Relaxed structures: Fe

Biaxial strain was applied to pure Fe in the (100) plane. Positive strain is tensile. The atoms and the rest of the lattice relaxed, so that the only stress is the imposed one.

Fe (I4/mmm), -1% biaxial strain in the (100) plane, spin-polarized, relaxed in PBE (VASP):
{"group": "Immm", "cell": {"a": 2.394, "b": 2.424, "c": 3.644}, "sites": [["Fe", "2a", 0, 0, 0]]}

Fe (I4/mmm), -2% biaxial strain in the (100) plane, spin-polarized, relaxed in PBE (VASP):
{"group": "Immm", "cell": {"a": 2.37, "b": 2.431, "c": 3.607}, "sites": [["Fe", "2a", 0, 0, 0]]}

Fe (I4/mmm), -3% biaxial strain in the (100) plane, spin-polarized, relaxed in PBE (VASP):
{"group": "Immm", "cell": {"a": 2.346, "b": 2.44, "c": 3.57}, "sites": [["Fe", "2a", 0, 0, 0]]}

Fe (I4/mmm), -3% biaxial strain in the (100) plane, other dimensions held, spin-polarized, relaxed in PBE (VASP):
{"group": "Immm", "cell": {"a": 2.346, "b": 2.419, "c": 3.57}, "sites": [["Fe", "2a", 0, 0, 0]]}
